ScCu2Ag2Sn (Imm2)

This crystal was derived from ScCu4Sn (F-43m) by making a 1 + 1 superlattice of Cu and Ag (001) planes.

Structure relaxed by r2SCAN in the program VASP. Relaxed separately: PBEsol (VASP) and the machine-learned potential PET-OMat-S.

Computing times, on virtual CPUs of a shared Intel Xeon server
Method | k-points | One run
r2SCAN (VASP) | 10×10×10 | not given
r2SCAN (GPAW) | 10×10×10 | 4.1 min on 8 CPUs
PBEsol (VASP) | 10×10×10 | not given
rMS-RPBEl (VASP) | 10×10×10 | not given
SCAN (VASP) | 10×10×10 | not given
PET-OMat-S | n/a | under 1 s on 1 CPU
One run is the wall time to compute the 6-atom cell from scratch, at fixed geometry with those k-points, plus any analysis of its bands, orbitals and charges, which differs between methods.

A machine-learned potential finds that this structure, once disturbed, distorts and gains at least 5 meV per atom. The density of states is a broadened average over interpolated bands, and can be 20% or more from the value at the Fermi level itself.

data_ScCu2Ag2Sn
_symmetry_space_group_name_H-M 'Imm2'
_symmetry_Int_Tables_number 44
_cell_length_a 5.188
_cell_length_b 5.583
_cell_length_c 7.084
_cell_angle_alpha 90
_cell_angle_beta 90
_cell_angle_gamma 90
loop_
_atom_site_label
_atom_site_fract_x
_atom_site_fract_y
_atom_site_fract_z
Sc1 0 0 0.9895
Ag1 0 0.252 0.3764
Cu1 0.2552 0 0.623
Sn1 0.5 0 0.2617

Property | Method and value
Formation energy (eV/atom) | r2SCAN gives −0.097, PBEsol gives −0.149, PET-OMat-S gives −0.123
Volume per atom (Å³) | r2SCAN gives 17.10, PBEsol gives 16.68, PET-OMat-S gives 17.52
Density of states within 0.4 eV of E_F (states/eV per atom) | r2SCAN gives 0.53, PBEsol gives 0.55

It has no band gap in r2SCAN.

At 0 K, PET-OMat-S finds it unstable, with imaginary vibration at the zone centre (down to 38i cm⁻¹).